Relaxed structures: Ba2ZnWO6

In Ba2ZnWO6, one W atom in 4 was replaced by V, Mo or Ta. All runs used one cell of 40 atoms, in which the atoms and the lattice relaxed.

V substituting for W in Ba2ZnWO6 (Fm-3m), 1 in 4, spin-polarized, relaxed in r2SCAN (VASP):
{"group": "Pm-3m", "cell": {"a": 8.103}, "sites": [["Ba", "8g", 0.2465, 0.2465, 0.2465], ["O", "6e", 0, 0, 0.2344], ["O", "6f", 0.2373, 0.5, 0.5], ["O", "12h", 0, 0.261, 0.5], ["V", "1a", 0, 0, 0], ["W", "3c", 0, 0.5, 0.5], ["Zn", "1b", 0.5, 0.5, 0.5], ["Zn", "3d", 0, 0, 0.5]]}

V substituting for W in Ba2ZnWO6 (Fm-3m), 1 in 4, spin-polarized, relaxed in PBEsol (VASP):
{"group": "Pm-3m", "cell": {"a": 8.05}, "sites": [["Ba", "8g", 0.246, 0.246, 0.246], ["O", "6e", 0, 0, 0.2352], ["O", "6f", 0.2383, 0.5, 0.5], ["O", "12h", 0, 0.26, 0.5], ["V", "1a", 0, 0, 0], ["W", "3c", 0, 0.5, 0.5], ["Zn", "1b", 0.5, 0.5, 0.5], ["Zn", "3d", 0, 0, 0.5]]}

Mo substituting for W in Ba2ZnWO6 (Fm-3m), 1 in 4, relaxed in r2SCAN (VASP):
{"group": "Pm-3m", "cell": {"a": 8.132}, "sites": [["Ba", "8g", 0.2495, 0.2495, 0.2495], ["Mo", "1a", 0, 0, 0], ["O", "6e", 0, 0, 0.2372], ["O", "6f", 0.2377, 0.5, 0.5], ["O", "12h", 0, 0.2621, 0.5], ["W", "3c", 0, 0.5, 0.5], ["Zn", "1b", 0.5, 0.5, 0.5], ["Zn", "3d", 0, 0, 0.5]]}

Mo substituting for W in Ba2ZnWO6 (Fm-3m), 1 in 4, relaxed in PBEsol (VASP):
{"group": "Pm-3m", "cell": {"a": 8.084}, "sites": [["Ba", "8g", 0.2494, 0.2494, 0.2494], ["Mo", "1a", 0, 0, 0], ["O", "6e", 0, 0, 0.2379], ["O", "6f", 0.2386, 0.5, 0.5], ["O", "12h", 0, 0.2612, 0.5], ["W", "3c", 0, 0.5, 0.5], ["Zn", "1b", 0.5, 0.5, 0.5], ["Zn", "3d", 0, 0, 0.5]]}

Ta substituting for W in Ba2ZnWO6 (Fm-3m), 1 in 4, spin-polarized, relaxed in r2SCAN (VASP):
{"group": "Pm-3m", "cell": {"a": 8.144}, "sites": [["Ba", "8g", 0.2496, 0.2496, 0.2496], ["O", "6e", 0, 0, 0.2451], ["O", "6f", 0.2376, 0.5, 0.5], ["O", "12h", 0, 0.2628, 0.5], ["Ta", "1a", 0, 0, 0], ["W", "3c", 0, 0.5, 0.5], ["Zn", "1b", 0.5, 0.5, 0.5], ["Zn", "3d", 0, 0, 0.5]]}

Ta substituting for W in Ba2ZnWO6 (Fm-3m), 1 in 4, spin-polarized, relaxed in PBEsol (VASP):
{"group": "Pm-3m", "cell": {"a": 8.095}, "sites": [["Ba", "8g", 0.2495, 0.2495, 0.2495], ["O", "6e", 0, 0, 0.2457], ["O", "6f", 0.2385, 0.5, 0.5], ["O", "12h", 0, 0.2619, 0.5], ["Ta", "1a", 0, 0, 0], ["W", "3c", 0, 0.5, 0.5], ["Zn", "1b", 0.5, 0.5, 0.5], ["Zn", "3d", 0, 0, 0.5]]}
